Relaxed structures: ZrNbF6

In ZrNbF6, one Zr atom in 4 was replaced by Sc or Ta. All runs used one cell of 32 atoms, in which the atoms and the lattice relaxed.

Sc substituting for Zr in ZrNbF6 (Fm-3m), 1 in 4, relaxed in r2SCAN (VASP):
{"group": "Pm-3m", "cell": {"a": 8.277}, "sites": [["F", "6e", 0, 0, 0.2493], ["F", "6f", 0.2489, 0.5, 0.5], ["F", "12h", 0, 0.2512, 0.5], ["Nb", "1b", 0.5, 0.5, 0.5], ["Nb", "3d", 0, 0, 0.5], ["Sc", "1a", 0, 0, 0], ["Zr", "3c", 0, 0.5, 0.5]]}

Sc substituting for Zr in ZrNbF6 (Fm-3m), 1 in 4, relaxed in PBE (VASP):
{"group": "Pm-3m", "cell": {"a": 8.325}, "sites": [["F", "6e", 0, 0, 0.2498], ["F", "6f", 0.2494, 0.5, 0.5], ["F", "12h", 0, 0.2504, 0.5], ["Nb", "1b", 0.5, 0.5, 0.5], ["Nb", "3d", 0, 0, 0.5], ["Sc", "1a", 0, 0, 0], ["Zr", "3c", 0, 0.5, 0.5]]}

Ta substituting for Zr in ZrNbF6 (Fm-3m), 1 in 4, relaxed in r2SCAN (VASP):
{"group": "Pm-3m", "cell": {"a": 8.286}, "sites": [["F", "6e", 0, 0, 0.245], ["F", "6f", 0.2486, 0.5, 0.5], ["F", "12h", 0, 0.2516, 0.5], ["Nb", "1b", 0.5, 0.5, 0.5], ["Nb", "3d", 0, 0, 0.5], ["Ta", "1a", 0, 0, 0], ["Zr", "3c", 0, 0.5, 0.5]]}

Ta substituting for Zr in ZrNbF6 (Fm-3m), 1 in 4, relaxed in PBE (VASP):
{"group": "Pm-3m", "cell": {"a": 8.336}, "sites": [["F", "6e", 0, 0, 0.2457], ["F", "6f", 0.2492, 0.5, 0.5], ["F", "12h", 0, 0.2512, 0.5], ["Nb", "1b", 0.5, 0.5, 0.5], ["Nb", "3d", 0, 0, 0.5], ["Ta", "1a", 0, 0, 0], ["Zr", "3c", 0, 0.5, 0.5]]}
